Crystal record: LiZn3Sc8Ni4 (I4/mmm)

This crystal was built from MgSc2Ni (P4/mmm) by replacing Mg by Li, then replacing 75% of the Li by Zn in an ordered pattern.

Method
Structure relaxed by r2SCAN in the program VASP. Relaxed separately: PBEsol (VASP) and the machine-learned potential PET-OMat-S.

Computing times, on virtual CPUs of a shared Intel Xeon server
Method | k-points | One run
r2SCAN (VASP) | 6×6×6 | not given
PBEsol (VASP) | 6×6×6 | not given
PET-OMat-S | n/a | under 1 s on 1 CPU
PBEsol+DMFT (w2dynamics) | 6×6×6 | 14 min on 8 CPUs
One run is the wall time to compute the 16-atom cell from scratch, at fixed geometry with those k-points, plus any analysis of its bands, orbitals and charges, which differs between methods. DMFT's k-points and times are for primitive cells, which can have fewer atoms, and one run covers its bands and all the iterations of its loop.

The properties listed below are for a state with no moment on Ni. The density of states is a broadened average over interpolated bands, and can be 20% or more from the value at the Fermi level itself.

Properties
Property | r2SCAN | PBEsol | PET-OMat-S
Formation energy (eV/atom) | −0.394 | −0.384 | −0.388
Volume per atom (Å³) | 17.23 | 16.75 | 17.43
Bulk modulus (GPa) | n/a | n/a | 76
Density of states within 0.4 eV of E_F (states/eV per atom) | 0.66 | 0.74 | n/a

It has no band gap in r2SCAN, and the states at the Fermi level are mainly Sc d and Ni d. GAM in the program VASP disagrees on the formation energy, giving −0.252 eV/atom. Dynamical mean-field theory (PBEsol+DMFT in w2dynamics; U = 8.5 eV and J = 0.93 eV on Ni d) describes the paramagnet at 600 K. Such results depend on U and J. The paramagnet is a Fermi liquid. It has a mass enhancement of 1.1 and no large unscreened d moment.

Stability
At 0 K, PET-OMat-S finds no imaginary vibration in a supercell of 64 atoms. Its r2SCAN energy of mixing from LiSc2Ni and ZnSc2Ni in the P4/mmm structure is −7 meV/atom.

Structure
The crystal is tetragonal (I4/mmm). Its primitive cell in POSCAR format:
LiZn3Sc8Ni4
1.0
0 6.4409 0
-6.4409 0 0
3.2204 3.2204 6.6461
Zn Li Sc Ni
3 1 8 4
Direct
0.25 0.75 0
0.25 0.25 0
0.75 0.75 0
0.75 0.25 0
0.8661 0.1339 0.2699
0.8661 0.6359 0.2699
0.3641 0.1339 0.2699
0.3641 0.6359 0.2699
0.6339 0.3661 0.7301
0.6339 0.8641 0.7301
0.1359 0.3661 0.7301
0.1359 0.8641 0.7301
0.9993 0.0007 0.5014
0 0.5 0.5
0.5 0 0.5
0.5007 0.4993 0.4986